Computed properties of BeRu3Ti4 (Im-3m)

This crystal was modelled from BeTi (Pm-3m) by replacing 75% of the Be by Ru in an ordered pattern.

PBEsol: plane-wave DFT (VASP), gave the structure
PET-OMAD-S: machine-learned potential, relaxed for itself

Computing times, on virtual CPUs of a shared Intel Xeon server
Method | k-points | One run
PBEsol (VASP) | 9×9×9 | 1.9 min on 1 CPU
r2SCAN (VASP) | 9×9×9 | 3.2 min on 1 CPU
PET-OMAD-S | n/a | under 1 s on 1 CPU
One run is the wall time to compute the 8-atom cell from scratch, at fixed geometry with those k-points, plus any analysis of its bands, orbitals and charges, which differs between methods.

The thermal expansion is from quasi-harmonic theory to first order, for the perfect crystal. Against 85 measured crystals, PBEsol's mean coefficient was typically 8% off in insulators and 12% in metals, mostly too low, and one time in ten a quarter off or more. The phonons were computed in supercells, with k-meshes of their own and a smearing of 0.3 eV. The learned potential's expansion is only a rough guide: typically 10% off PBEsol's, and at times a third or more. A metal's electrons add a small part, which the learned potential leaves out. The heat capacity is that of harmonic phonons and any free electrons at the static lattice, with the work of expansion. Against 97 measured crystals, PBEsol's heat capacity was typically 1.5% off, and one time in ten 5% or more.

The crystal is cubic, Im-3m (No. 229), with a = 6.050 Å. Its sites are Ru 6b (0, 0, 1/2); Be 2a (0, 0, 0); Ti 8c (1/4, 1/4, 1/4).

Formation energy (eV/atom): PBEsol gives −0.577, PET-OMAD-S gives −0.543
Volume per atom (Å³): PBEsol gives 13.84, PET-OMAD-S gives 13.85
Mean linear thermal expansion coefficient at 300 K (10⁻⁶/K): PBEsol gives 6.93, PET-OMAD-S gives 8.49
Heat capacity at constant pressure at 300 K (J/(K·mol of atoms)): PBEsol gives 22.6, PET-OMAD-S gives 22.7

It has no band gap in PBEsol, and the states at the Fermi level are mainly Ti d and Ru d.

At 0 K, PBEsol finds no imaginary vibration at the zone centre. Its PBEsol energy of mixing from BeTi and RuTi in the Pm-3m structure is +26 meV/atom.